Crystal record: Hg3Se2Te (Cc)

The starting structure is a calculated one from the Alexandria database (agm005849699).

Our DFT code relaxed the cell in r2SCAN, with our DFT code's soft PAW datasets, plane waves to 500 eV, Gaussian smearing of 0.02 eV. A copy was also relaxed with PBEsol (our DFT code) and the machine-learned potential PET-OMAD-S+D3(BJ).

Computing times, on virtual CPUs of a shared AMD EPYC server
Method | k-points | One run
r2SCAN (our DFT code) | 4×4×3 | 86 s on 2 CPUs
r2SCAN (VASP) | 4×4×3 | not given
PBEsol (our DFT code) | 4×4×3 | 1.8 min on 1 CPU
mBEEF (VASP) | 4×4×3 | not given
r2SCAN+D4+SOC (our DFT code) | 4×4×3 | 1.9 min on 4 CPUs
HSE06 (our DFT code) | 2×2×2 | 77 s on 2 CPUs
PET-OMAD-S+D3(BJ) | n/a | under 1 s on 1 CPU
One run is the wall time to compute the 12-atom cell from scratch, at fixed geometry with those k-points, plus any analysis of its bands, orbitals and charges, which differs between methods. Semilocal runs correct the energies, forces and stresses of HSE06 (our DFT code) for a coarse k-mesh, and a single run's time leaves them out.

The crystal is monoclinic (Cc). Its primitive cell in fractional coordinates:
a, b, c = 7.734, 7.734, 7.727 Å; α, β, γ = 99.55°, 99.55°, 120.07°
Se 0.1292 0.6388 0.6319
Se 0.6388 0.1292 0.1319
Se 0.9669 0.8024 0.1298
Se 0.8024 0.9669 0.6298
Te 0.3022 0.4724 0.1321
Te 0.4724 0.3022 0.6321
Hg 0.9184 0.0829 0.9982
Hg 0.0829 0.9184 0.4982
Hg 0.7721 0.2561 0.5019
Hg 0.2561 0.7721 0.0019
Hg 0.6097 0.4241 0.0193
Hg 0.4241 0.6097 0.5193

Property | Method and value
Formation energy (eV/atom) | r2SCAN gives −0.230, PBEsol gives −0.183, PET-OMAD-S+D3(BJ) gives −0.097
Volume per atom (Å³) | r2SCAN gives 31.44, PBEsol gives 30.63, PET-OMAD-S+D3(BJ) gives 29.58
Bulk modulus (GPa) | PBEsol gives 48
Shear modulus (GPa) | PBEsol gives 14
Debye temperature from elasticity (K) | PBEsol gives 142

It has no band gap in r2SCAN. It has none in HSE06 either.

At 0 K, PBEsol finds no imaginary vibration at the zone centre, though PET-OMAD-S+D3(BJ) finds a vibration that is very soft or unstable.